Relaxed structures: InAlAs2

Films of InAlAs2 with (11-20) faces were cut to different thicknesses. Each has the bulk's composition, and bare surfaces. The in-plane lattice was held at the bulk's, and all atoms relaxed.

InAlAs2 (P3m1), relaxed in HSE06 (VASP):
{"group": "P3m1", "cell": {"a": 4.151, "c": 6.839}, "sites": [["Al", "1b", "1/3", "2/3", 0.0004], ["As", "1a", 0, 0, 0.1105], ["As", "1b", "1/3", "2/3", 0.6411], ["In", "1a", 0, 0, 0.4971]]}

The (11-20) surface of InAlAs2 (P3m1), 4.1 Å film, relaxed in HSE06 (VASP):
8
Lattice="6.8384 0 0 0 7.1906 0 0 0 15.0745" pbc="T T F"
As 2.336 1.258 6.161
As 5.96 3.532 6.396
Al 0.16 1.504 7.185
In 3.518 3.293 7.241
In 3.518 6.888 7.833
Al 0.16 5.099 7.889
As 5.96 7.127 8.679
As 2.336 4.853 8.914

The (11-20) surface of InAlAs2 (P3m1), 4.1 Å film, relaxed in PBEsol (GPAW):
8
Lattice="6.8242 0 0 0 7.1791 0 0 0 15.0745" pbc="T T F"
As 2.335 1.265 6.151
As 5.941 3.517 6.359
Al 0.158 1.496 7.203
In 3.515 3.294 7.251
In 3.515 6.884 7.823
Al 0.158 5.086 7.871
As 5.941 7.106 8.715
As 2.335 4.854 8.923

The (11-20) surface of InAlAs2 (P3m1), 8.3 Å film, relaxed in HSE06 (VASP):
16
Lattice="6.8384 0 0 0 7.1906 0 0 0 19.2236" pbc="T T F"
As 2.41 1.064 6.132
As 6.085 3.69 6.425
In 3.59 3.216 6.93
Al 0.246 1.586 7.069
In 3.325 0.05 8.39
Al 6.739 4.771 8.53
As 6.001 0 8.596
As 2.389 4.798 8.615
As 2.389 1.202 10.609
As 6.001 3.595 10.628
Al 6.739 1.176 10.694
In 3.325 3.645 10.834
Al 0.246 5.182 12.155
In 3.59 6.811 12.294
As 6.085 0.094 12.799
As 2.41 4.659 13.092

The (11-20) surface of InAlAs2 (P3m1), 8.3 Å film, relaxed in PBEsol (GPAW):
16
Lattice="6.8242 0 0 0 7.1791 0 0 0 19.2236" pbc="T T F"
As 2.417 1.057 6.127
As 6.07 3.69 6.408
In 3.59 3.198 6.965
Al 0.257 1.595 7.093
In 3.316 0.065 8.397
Al 6.713 4.75 8.531
As 2.38 4.801 8.618
As 5.98 7.168 8.597
As 2.38 1.212 10.606
As 5.98 3.579 10.627
Al 6.713 1.161 10.693
In 3.316 3.654 10.827
Al 0.257 5.184 12.13
In 3.59 6.787 12.259
As 6.07 0.1 12.816
As 2.417 4.646 13.097

The (11-20) surface of InAlAs2 (P3m1), 12.4 Å film, relaxed in HSE06 (VASP):
24
Lattice="6.8384 0 0 0 7.1906 0 0 0 23.3726" pbc="T T F"
As 2.428 1.039 6.115
As 6.114 3.681 6.47
In 3.609 3.195 6.885
Al 0.282 1.574 7.085
In 3.361 0.042 8.378
As 2.41 4.805 8.538
Al 6.769 4.772 8.575
As 6.026 7.184 8.625
As 2.412 1.204 10.558
Al 6.781 1.213 10.677
In 3.374 3.634 10.692
As 6.03 3.609 10.663
In 3.374 0.039 12.681
As 6.03 0.014 12.71
Al 6.781 4.808 12.695
As 2.412 4.8 12.814
As 6.026 3.589 14.747
As 2.41 1.21 14.834
Al 6.769 1.177 14.798
In 3.361 3.637 14.994
Al 0.282 5.17 16.287
In 3.609 6.79 16.488
As 6.114 0.086 16.903
As 2.428 4.634 17.257

The (11-20) surface of InAlAs2 (P3m1), 12.4 Å film, relaxed in PBEsol (GPAW):
24
Lattice="6.8242 0 0 0 7.1791 0 0 0 23.3726" pbc="T T F"
As 2.438 1.029 6.11
As 6.104 3.685 6.456
In 3.613 3.174 6.92
Al 0.299 1.585 7.111
In 3.357 0.051 8.382
As 2.404 4.805 8.541
Al 6.746 4.757 8.576
As 6.008 7.166 8.627
As 2.404 1.204 10.554
Al 6.756 1.207 10.677
In 3.36 3.632 10.693
As 6.007 3.6 10.662
In 3.36 0.043 12.679
As 6.007 0.01 12.711
Al 6.756 4.797 12.696
As 2.404 4.793 12.818
As 6.008 3.577 14.746
As 2.404 1.216 14.831
Al 6.746 1.167 14.796
In 3.357 3.641 14.991
Al 0.299 5.174 16.262
In 3.613 6.763 16.453
As 6.104 0.095 16.917
As 2.438 4.619 17.262

The (11-20) surface of InAlAs2 (P3m1), 12.4 Å film, relaxed in r2SCAN (VASP):
24
Lattice="6.8474 0 0 0 7.1906 0 0 0 23.3726" pbc="T T F"
As 2.428 1.035 6.107
As 6.121 3.68 6.472
In 3.611 3.195 6.878
Al 0.279 1.569 7.072
In 3.369 0.044 8.375
As 2.41 4.808 8.533
Al 6.78 4.774 8.575
As 6.038 7.185 8.62
As 2.413 1.204 10.558
Al 6.792 1.214 10.675
In 3.382 3.635 10.69
As 6.042 3.611 10.664
In 3.382 0.04 12.682
As 6.042 0.016 12.709
Al 6.792 4.809 12.697
As 2.413 4.799 12.815
As 2.41 1.212 14.839
Al 6.78 1.179 14.798
As 6.038 3.589 14.752
In 3.369 3.639 14.997
Al 0.279 5.165 16.301
In 3.611 6.79 16.495
As 6.121 0.084 16.9
As 2.428 4.631 17.265

The (11-20) surface of InAlAs2 (P3m1), 16.6 Å film, relaxed in HSE06 (VASP):
32
Lattice="6.8384 0 0 0 7.1906 0 0 0 27.5217" pbc="T T F"
As 2.433 1.023 6.108
As 6.125 3.671 6.492
In 3.616 3.18 6.868
Al 0.297 1.563 7.101
In 3.375 0.035 8.371
As 2.418 4.8 8.509
Al 6.778 4.764 8.598
As 6.038 7.179 8.649
As 2.428 1.198 10.548
In 3.392 3.624 10.65
Al 6.798 1.214 10.698
As 6.046 3.61 10.695
In 3.4 0.035 12.669
As 6.045 0.014 12.74
As 2.422 4.816 12.746
Al 6.8 4.815 12.735
As 2.422 1.221 14.776
Al 6.8 1.219 14.787
As 6.045 3.609 14.782
In 3.4 3.63 14.852
As 6.046 0.015 16.826
Al 6.798 4.809 16.824
In 3.392 0.029 16.872
As 2.428 4.793 16.973
Al 6.778 1.168 18.924
As 6.038 3.583 18.872
As 2.418 1.205 19.013
In 3.375 3.63 19.15
Al 0.297 5.158 20.421
In 3.616 6.775 20.653
As 6.125 0.076 21.029
As 2.433 4.619 21.414

The (11-20) surface of InAlAs2 (P3m1), 16.6 Å film, relaxed in PBEsol (GPAW):
32
Lattice="6.8242 0 0 0 7.1791 0 0 0 27.5217" pbc="T T F"
As 2.444 1.013 6.101
As 6.119 3.675 6.481
In 3.622 3.157 6.903
Al 0.317 1.574 7.128
In 3.373 0.043 8.373
As 2.415 4.799 8.511
Al 6.757 4.749 8.603
As 6.022 7.162 8.654
As 2.42 1.196 10.544
In 3.379 3.621 10.65
Al 6.774 1.211 10.7
As 6.023 3.602 10.699
In 3.387 0.035 12.665
As 6.023 0.014 12.742
As 2.416 4.808 12.749
Al 6.777 4.809 12.735
As 2.416 1.218 14.772
Al 6.777 1.22 14.787
As 6.023 3.604 14.78
In 3.387 3.625 14.857
As 6.023 0.013 16.823
Al 6.774 4.8 16.822
In 3.379 0.031 16.872
As 2.42 4.786 16.978
Al 6.757 1.16 18.918
As 6.022 3.572 18.868
As 2.415 1.21 19.011
In 3.373 3.633 19.149
Al 0.317 5.163 20.393
In 3.622 6.747 20.619
As 6.119 0.085 21.04
As 2.444 4.602 21.421

The (11-20) surface of InAlAs2 (P3m1), 16.6 Å film, relaxed in r2SCAN (VASP):
32
Lattice="6.8474 0 0 0 7.1906 0 0 0 27.5217" pbc="T T F"
As 2.432 1.02 6.098
As 6.132 3.669 6.492
In 3.618 3.18 6.86
Al 0.293 1.558 7.085
In 3.382 0.036 8.367
As 2.417 4.802 8.503
Al 6.788 4.765 8.596
As 6.049 7.179 8.643
As 2.428 1.198 10.547
In 3.399 3.625 10.647
Al 6.809 1.215 10.695
As 6.057 3.611 10.695
In 3.407 0.034 12.668
As 6.057 0.015 12.738
As 2.422 4.816 12.745
Al 6.811 4.816 12.735
As 2.422 1.221 14.776
Al 6.811 1.221 14.786
As 6.057 3.61 14.784
In 3.407 3.63 14.853
As 6.057 0.016 16.826
Al 6.809 4.81 16.826
In 3.399 0.03 16.874
As 2.428 4.793 16.975
Al 6.788 1.17 18.926
As 6.049 3.584 18.878
As 2.417 1.207 19.018
In 3.382 3.632 19.155
Al 0.293 5.153 20.436
In 3.618 6.775 20.662
As 6.132 0.074 21.03
As 2.432 4.615 21.424
